Relaxed structures: KInS2

Superlattices of KInS2 and KGaS2 were built with (001) interfaces. Each has n planes of In and then n of Ga, and n was varied. Indices refer to the conventional cell of the ordered crystal (C2). Each stands free: its atoms and lattice relaxed, so the two kinds of layer share one in-plane lattice. The two pure crystals are given unstrained, in the same structure.

K2InGaS4 (C2), 1 + 1 superlattice, relaxed in PBEsol (VASP):
{"group": "C2", "cell": {"a": 11.923, "b": 7.206, "c": 6.289, "beta": 107.73}, "sites": [["Ga", "2a", 0, 0.5891, 0], ["In", "2b", 0, 0.5836, 0.5], ["K", "4c", 0.1618, 0.0027, 0.2726], ["S", "4c", 0.1073, 0.7688, 0.83], ["S", "4c", 0.1181, 0.4249, 0.2976]]}

K2InGaS4 (P1), 2 + 2 superlattice, relaxed in PBEsol (VASP):
16
Lattice="3.2111 -6.1209 0.1165 -6.9294 -0.0158 -0.0851 0.1593 4.154 -11.9659" pbc="T T T"
S -2.284 3.543 -10.702
S -1.512 0.191 -10.313
K -5.759 3.364 -10.075
Ga -2.223 1.94 -9.06
S -4.192 1.597 -7.974
K 0.494 -0.506 -7.944
S 2.383 -3.511 -7.233
In 0.291 -3.731 -5.909
S -0.428 -1.526 -5.017
K -3.892 -1.598 -4.636
S -2.841 1.208 -3.88
In -0.649 -2.826 -2.918
S -2.885 -2.819 -1.89
K 2.03 -5.043 -1.058
S 0.41 -1.965 -0.857
Ga -1.682 -2.375 -0.004
